Relaxed structures: Ge3C

The amount of P in Ge3C was varied, by putting it in place of one Ge atom (site 9 of 12) in cells of 48 and 16 atoms. In each cell the atoms and the lattice relaxed.

Ge3C (R3m), relaxed in r2SCAN:
{"group": "R3m", "cell": {"a": 3.634, "c": 72.209}, "sites": [["C", "3a", 0, 0, 0.0952], ["C", "3a", 0, 0, 0.2472], ["C", "3a", 0, 0, 0.8781], ["C", "3a", 0, 0, 0.9973], ["Ge", "3a", 0, 0, 0.1227], ["Ge", "3a", 0, 0, 0.2198], ["Ge", "3a", 0, 0, 0.3388], ["Ge", "3a", 0, 0, 0.3727], ["Ge", "3a", 0, 0, 0.4701], ["Ge", "3a", 0, 0, 0.5033], ["Ge", "3a", 0, 0, 0.5887], ["Ge", "3a", 0, 0, 0.6224], ["Ge", "3a", 0, 0, 0.7198], ["Ge", "3a", 0, 0, 0.7536], ["Ge", "3a", 0, 0, 0.8507], ["Ge", "3a", 0, 0, 0.9697]]}

Ge3C (R3m), relaxed in PBEsol:
{"group": "R3m", "cell": {"a": 3.613, "c": 72.512}, "sites": [["C", "3a", 0, 0, 0.0027], ["C", "3a", 0, 0, 0.1217], ["C", "3a", 0, 0, 0.7529], ["C", "3a", 0, 0, 0.9047], ["Ge", "3a", 0, 0, 0.0301], ["Ge", "3a", 0, 0, 0.149], ["Ge", "3a", 0, 0, 0.2461], ["Ge", "3a", 0, 0, 0.2799], ["Ge", "3a", 0, 0, 0.3781], ["Ge", "3a", 0, 0, 0.4117], ["Ge", "3a", 0, 0, 0.4967], ["Ge", "3a", 0, 0, 0.5297], ["Ge", "3a", 0, 0, 0.6276], ["Ge", "3a", 0, 0, 0.6614], ["Ge", "3a", 0, 0, 0.7803], ["Ge", "3a", 0, 0, 0.8773]]}

P substituting for Ge (site 9 of 12) in Ge3C (R3m), 2.78% P, relaxed in r2SCAN:
48
Lattice="0 -6.3055 -0.0003 -5.4608 3.1528 0.0001 0 2.1009 -23.9015" pbc="T T T"
Ge -3.64 -2.103 -23.533
Ge 0 -2.102 -23.539
Ge -1.821 1.05 -23.533
Ge -3.639 -2.103 -21.087
Ge 0 -2.101 -21.091
Ge -1.822 1.049 -21.087
Ge -1.817 -3.154 -20.093
Ge -3.644 -0.002 -20.093
Ge 0 0.001 -20.093
Ge -1.818 -3.154 -17.649
Ge -3.643 -0.002 -17.649
Ge 0 0.002 -17.649
C -1.82 -1.051 -17.06
C -3.64 2.101 -17.06
C 0 -4.204 -17.032
Ge -1.82 -1.051 -15.075
Ge -3.64 2.101 -15.075
Ge 0 -4.204 -15.033
Ge -3.625 -2.111 -14.051
Ge 0 -2.085 -14.051
Ge -1.836 1.041 -14.051
Ge -3.608 -2.121 -11.656
Ge 0 -2.065 -11.656
Ge -1.853 1.032 -11.655
Ge -1.77 -3.182 -10.65
Ge -3.69 -0.029 -10.65
Ge 0 0.057 -10.65
C -1.596 -3.282 -8.674
C -3.864 -0.13 -8.674
C 0 0.258 -8.673
Ge -1.82 -1.051 -8.175
Ge -3.64 2.101 -8.175
P 0 -4.204 -8.139
C 0 -4.204 -6.312
C -1.82 -1.052 -6.2
C -3.64 2.101 -6.2
Ge -3.627 -2.11 -5.66
Ge 0 -2.087 -5.661
Ge -1.834 1.042 -5.66
Ge -3.653 -2.096 -3.224
Ge 0 -2.114 -3.224
Ge -1.808 1.057 -3.224
Ge -1.828 -3.148 -2.221
Ge -3.633 0.005 -2.221
Ge 0 -0.009 -2.217
C -1.824 -3.15 -0.228
C -3.637 0.002 -0.227
C 0 -0.004 -0.224

P substituting for Ge (site 9 of 12) in Ge3C (R3m), 2.78% P, relaxed in PBEsol:
48
Lattice="0 -6.2721 -0.0001 -5.4315 3.136 0.0001 0 2.0905 -23.9613" pbc="T T T"
Ge -3.62 -2.091 -23.606
Ge 0 -2.09 -23.611
Ge -1.811 1.045 -23.606
Ge -3.619 -2.092 -21.157
Ge 0 -2.089 -21.161
Ge -1.813 1.044 -21.157
Ge -1.807 -3.138 -20.126
Ge -3.625 -0.002 -20.126
Ge 0 0.002 -20.126
Ge -1.807 -3.138 -17.68
Ge -3.624 -0.002 -17.68
Ge 0 0.002 -17.68
C 0 -4.182 -17.074
C -1.811 -1.046 -17.105
C -3.621 2.09 -17.105
Ge 0 -4.182 -15.078
Ge -1.811 -1.046 -15.123
Ge -3.621 2.09 -15.123
Ge -3.604 -2.101 -14.066
Ge 0 -2.072 -14.066
Ge -1.827 1.035 -14.066
Ge -3.585 -2.112 -11.675
Ge 0 -2.049 -11.675
Ge -1.847 1.024 -11.675
Ge -1.758 -3.166 -10.633
Ge -3.673 -0.03 -10.633
Ge 0 0.06 -10.632
C -1.576 -3.271 -8.666
C -3.856 -0.135 -8.666
C 0 0.272 -8.665
Ge -1.811 -1.045 -8.223
Ge -3.621 2.091 -8.223
P 0 -4.181 -8.148
C 0 -4.18 -6.324
C -1.811 -1.045 -6.234
C -3.621 2.091 -6.234
Ge -3.608 -2.098 -5.715
Ge 0 -2.075 -5.715
Ge -1.824 1.038 -5.715
Ge -3.632 -2.085 -3.267
Ge 0 -2.103 -3.267
Ge -1.799 1.051 -3.267
Ge -1.818 -3.132 -2.217
Ge -3.613 0.004 -2.217
Ge 0 -0.009 -2.215
C -1.813 -3.134 -0.228
C -3.618 0.002 -0.228
C 0 -0.003 -0.226

P substituting for Ge (site 9 of 12) in Ge3C (R3m), 8.33% P, relaxed in r2SCAN:
16
Lattice="-1.8232 3.1579 0 -1.8232 -3.1579 0 1.8232 1.0526 23.649" pbc="T T T"
Ge -1.823 -1.053 0.329
Ge -1.823 -1.053 2.774
Ge -1.823 1.053 3.769
Ge -1.823 1.053 6.213
C 0 0 6.812
Ge 0 0 8.801
Ge -1.823 -1.053 9.813
Ge 0 2.105 12.208
Ge -1.823 1.053 13.203
C -1.823 1.053 15.184
P 0 0 15.553
C 0 0 17.374
Ge 0 2.105 17.927
Ge 0 2.105 20.372
Ge -1.823 1.053 21.39
C -1.823 1.053 23.382

P substituting for Ge (site 9 of 12) in Ge3C (R3m), 8.33% P, relaxed in PBEsol:
16
Lattice="-1.8121 3.1387 0 -1.8121 -3.1387 0 1.8121 1.0462 23.7038" pbc="T T T"
Ge -1.812 -1.046 0.311
Ge -1.812 -1.046 2.761
Ge -1.812 1.046 3.795
Ge -1.812 1.046 6.243
C 0 0 6.828
Ge 0 0 8.816
Ge -1.812 -1.046 9.856
Ge 0 2.092 12.252
Ge -1.812 1.046 13.278
C -1.812 1.046 15.252
P 0 0 15.581
C 0 0 17.405
Ge 0 2.092 17.922
Ge 0 2.092 20.379
Ge -1.812 1.046 21.444
C -1.812 1.046 23.433
